Al7As3Bi4 (R3m)

This crystal was derived from Al7As3Sb4 (R3m; itself made from AlSb by substitution) by replacing Sb by Bi.

r2SCAN: meta-GGA DFT (VASP), gave the structure
HSE06: hybrid DFT (VASP), at the r2SCAN geometry
PBEsol: plane-wave DFT (VASP), relaxed for itself
SevenNet-l3i5: machine-learned potential, relaxed for itself

Computing times, on virtual CPUs of a shared Intel Xeon server
Method | k-points | One run
r2SCAN (VASP) | 7×7×7 | 3.7 min on 6 CPUs
PBEsol (VASP) | 7×7×7 | 2.5 min on 4 CPUs
MGGAC (VASP) | 7×7×7 | 3.5 min on 4 CPUs
HSE06 (VASP) | 4×4×4 | 52 min on 16 CPUs
SevenNet-l3i5 | n/a | under 1 s on 1 CPU
One run is the wall time to compute the 14-atom cell from scratch, at fixed geometry with those k-points, plus any analysis of its bands, orbitals and charges, which differs between methods. Semilocal runs correct the energies, forces and stresses of HSE06 (VASP) for a coarse k-mesh, and a single run's time leaves them out.

Spin-orbit coupling is left out of the properties listed below, though the crystal holds Bi. The HSE06 k-mesh is coarse, which can put its gap about 0.1 eV off.

The crystal is trigonal, R3m (No. 160, hexagonal axes), with a = 4.285 Å, c = 73.749 Å. Its sites are Al 3a (0, 0, 0.0032), 3a (0, 0, 0.7209), 3a (0, 0, 0.4307), 3a (0, 0, 0.1405), 3a (0, 0, 0.8504), 3a (0, 0, 0.5680), 3a (0, 0, 0.2856); As 3a (0, 0, 0.3972), 3a (0, 0, 0.1071), 3a (0, 0, 0.8169); Bi 3a (0, 0, 0.6838), 3a (0, 0, 0.5310), 3a (0, 0, 0.2486), 3a (0, 0, 0.9662).

At 0 K, SevenNet-l3i5 finds no imaginary vibration in a supercell of 56 atoms.

Method | Band gap (eV) | Formation energy (eV/atom) | Volume per atom (Å³) | Bulk modulus (GPa)
r2SCAN | 0.03 | −0.200 | 27.92 | n/a
HSE06 | 0.24 | n/a | n/a | n/a
PBEsol | 0.00 | −0.063 | 27.86 | n/a
SevenNet-l3i5 | n/a | −0.123 | 28.80 | 46

The r2SCAN gap is so narrow that the bands may be crossed or inverted. MGGAC in the program VASP disagrees on the band gap, giving 0.80 eV.